Relaxed structures: Ca2Pt3AuGe4

One point defect at a time was put into Ca2Pt3AuGe4: Ge vacancy (site 2 of 3); Au interstitial; B interstitial. The perfect cell has 30 atoms. Its lattice was held, and the atoms relaxed.

Ca2Pt3AuGe4 (P-4m2), relaxed in r2SCAN:
{"group": "P-4m2", "cell": {"a": 4.369, "c": 10.058}, "sites": [["Au", "1b", 0.5, 0.5, 0], ["Ca", "2g", 0, 0.5, 0.7465], ["Ge", "1c", 0.5, 0.5, 0.5], ["Ge", "1d", 0, 0, 0.5], ["Ge", "2g", 0, 0.5, 0.1342], ["Pt", "1a", 0, 0, 0], ["Pt", "2g", 0, 0.5, 0.3777]]}

Ca2Pt3AuGe4 (P-4m2), relaxed in PBEsol:
{"group": "P-4m2", "cell": {"a": 4.339, "c": 10.049}, "sites": [["Au", "1b", 0.5, 0.5, 0], ["Ca", "2g", 0, 0.5, 0.7468], ["Ge", "1c", 0.5, 0.5, 0.5], ["Ge", "1d", 0, 0, 0.5], ["Ge", "2g", 0, 0.5, 0.1342], ["Pt", "1a", 0, 0, 0], ["Pt", "2g", 0, 0.5, 0.3765]]}

A neutral Ge vacancy (site 2 of 3) in Ca2Pt3AuGe4 (P-4m2), 30-atom cell, relaxed in r2SCAN:
{"group": "C222", "cell": {"a": 6.179, "b": 18.537, "c": 10.058}, "sites": [["Au", "2b", 0, 0.5, 0], ["Au", "4g", 0, 0.1593, 0], ["Ca", "4k", 0.25, 0.25, 0.7566], ["Ca", "8l", 0.2475, 0.0819, 0.2642], ["Ge", "2c", 0, 0.5, 0.5], ["Ge", "4h", 0, 0.1662, 0.5], ["Ge", "4h", 0, 0.3251, 0.5], ["Ge", "4k", 0.25, 0.25, 0.119], ["Ge", "8l", 0.247, 0.0785, 0.8572], ["Pt", "2a", 0, 0, 0], ["Pt", "4g", 0, 0.3425, 0], ["Pt", "4k", 0.25, 0.25, 0.3639], ["Pt", "8l", 0.2404, 0.4124, 0.6173]]}

A neutral Ge vacancy (site 2 of 3) in Ca2Pt3AuGe4 (P-4m2), 30-atom cell, relaxed in PBEsol:
{"group": "C222", "cell": {"a": 6.137, "b": 18.41, "c": 10.049}, "sites": [["Au", "2b", 0, 0.5, 0], ["Au", "4g", 0, 0.1593, 0], ["Ca", "4k", 0.25, 0.25, 0.7557], ["Ca", "8l", 0.2479, 0.082, 0.2635], ["Ge", "2c", 0, 0.5, 0.5], ["Ge", "4h", 0, 0.1665, 0.5], ["Ge", "4h", 0, 0.3265, 0.5], ["Ge", "4k", 0.25, 0.25, 0.1199], ["Ge", "8l", 0.2474, 0.0788, 0.857], ["Pt", "2a", 0, 0, 0], ["Pt", "4g", 0, 0.342, 0], ["Pt", "4k", 0.25, 0.25, 0.3642], ["Pt", "8l", 0.2438, 0.4136, 0.6173]]}

A neutral Au interstitial in Ca2Pt3AuGe4 (P-4m2), 30-atom cell, relaxed in r2SCAN:
31
Lattice="4.3693 4.3693 0 -8.7386 4.3693 0 0 0 10.0579" pbc="T T T"
Pt -8.707 4.359 0.041
Au -2.299 2.168 0.085
Au -2.13 6.592 0.077
Au 2.168 2.183 0.272
Ge -2.158 4.377 1.264
Ge -6.565 4.354 1.445
Ge 2.247 4.394 1.427
Ca -0.004 6.553 2.53
Ca -0.015 2.188 2.564
Ca -4.356 6.554 2.565
Pt -2.189 4.372 3.666
Pt -6.549 4.355 3.87
Pt 2.179 4.383 3.853
Ge -2.245 2.257 4.914
Ge -2.148 6.48 4.925
Ge 2.177 2.188 4.98
Ge -4.323 4.345 4.984
Ge -0.047 4.392 4.973
Ge 4.364 4.369 5.058
Pt -0.171 2.245 6.194
Pt -4.228 6.496 6.205
Pt -0.009 6.549 6.235
Ca -6.545 3.87 7.472
Ca 2.165 4.871 7.474
Au 2.16 2.187 7.574
Ca -2.192 4.366 7.555
Ge -0.024 6.545 8.706
Ge -0.079 2.184 8.786
Ge -4.332 6.542 8.777
Pt -4.399 4.379 10.042
Pt 0.076 4.35 10.034

A neutral Au interstitial in Ca2Pt3AuGe4 (P-4m2), 30-atom cell, relaxed in PBEsol:
31
Lattice="4.3394 4.3394 0 -8.6787 4.3394 0 0 0 10.0486" pbc="T T T"
Pt -8.66 4.334 0.044
Au -2.272 2.151 0.08
Au -2.109 6.546 0.075
Au 2.161 2.168 0.251
Ge -2.15 4.346 1.261
Ge -6.529 4.324 1.441
Ge 2.221 4.361 1.428
Ca -0.004 6.508 2.527
Ca -0.014 2.172 2.557
Ca -4.328 6.509 2.558
Pt -2.173 4.342 3.652
Pt 2.166 4.351 3.838
Pt -6.51 4.327 3.85
Ge -2.229 2.238 4.908
Ge -2.129 6.439 4.917
Ge 2.163 2.172 4.981
Ge -4.297 4.32 4.976
Ge -0.046 4.357 4.971
Ge 4.334 4.338 5.062
Pt -0.172 2.229 6.211
Pt -4.191 6.45 6.219
Pt -0.007 6.507 6.237
Ca -6.493 3.841 7.467
Ca 2.142 4.84 7.468
Au 2.151 2.172 7.566
Ca -2.176 4.337 7.552
Ge -0.018 6.502 8.695
Ge -0.082 2.17 8.773
Ge -4.288 6.499 8.768
Pt -4.382 4.348 10.04
Pt 0.074 4.322 10.033

A neutral B interstitial in Ca2Pt3AuGe4 (P-4m2), 30-atom cell, relaxed in r2SCAN:
31
Lattice="4.3693 4.3693 0 -8.7386 4.3693 0 0 0 10.0579" pbc="T T T"
Pt -4.364 4.261 0.04
Au -2.392 2.252 0.136
Pt -0.058 4.369 0.057
Pt -4.273 8.581 0.057
Au -2.033 6.519 0.167
Ge 2.183 4.372 1.303
Ge -6.503 4.506 1.257
Ge -2.204 4.375 1.494
Ca -0.021 2.204 2.433
Ca -4.356 6.538 2.479
Ca -0.004 6.551 2.698
Pt -6.645 4.347 3.702
Pt 2.262 4.446 3.741
Pt -2.173 4.384 3.93
Ge 2.158 2.206 4.733
Ge -4.443 4.402 5.013
Ge 0.005 0.007 5.135
Ge -2.042 2.19 5.093
Ge 0.068 4.32 5.057
Ge -2.331 6.596 5.074
Pt -4.386 2.195 6.164
Pt 0.3 2.188 6.448
Pt -4.671 6.526 6.377
B -6.539 6.566 7.29
Ca -2.174 4.337 7.463
Ca 2.2 4.754 7.537
Ca -6.608 4.021 7.641
Ge -0.03 6.514 8.623
Ge -4.219 6.349 8.826
Ge -0.181 2.126 8.926
Au 2.189 2.448 9.593

A neutral B interstitial in Ca2Pt3AuGe4 (P-4m2), 30-atom cell, relaxed in PBEsol:
31
Lattice="4.3394 4.3394 0 -8.6787 4.3394 0 0 0 10.0486" pbc="T T T"
Pt -4.309 4.29 0.033
Pt -0.05 4.4 0.043
Pt -4.304 8.644 0.031
Au -2.365 2.198 0.17
Au -2.013 6.5 0.163
Ge 2.156 4.246 1.264
Ge -6.471 4.448 1.293
Ge -2.181 4.348 1.481
Ca -0.022 2.186 2.439
Ca -4.325 6.499 2.462
Ca -0.007 6.509 2.693
Pt -6.6 4.286 3.716
Pt 2.248 4.401 3.695
Pt -2.168 4.333 3.907
Ge 2.153 2.177 4.734
Ge 0.07 4.295 5.025
Ge -4.411 4.374 5.021
Ge -0.011 0.008 5.133
Ge -2.028 2.151 5.092
Ge -2.315 6.52 5.084
Pt -0.003 6.505 6.169
Pt 0.285 2.191 6.43
Pt -4.637 6.49 6.396
B 2.17 2.172 7.319
Ca -2.168 4.332 7.453
Ca -6.539 3.992 7.578
Ca 2.191 4.689 7.6
Ge -0.013 6.513 8.614
Ge -4.154 6.412 8.821
Ge -0.197 2.237 8.869
Au 2.172 2.171 9.633
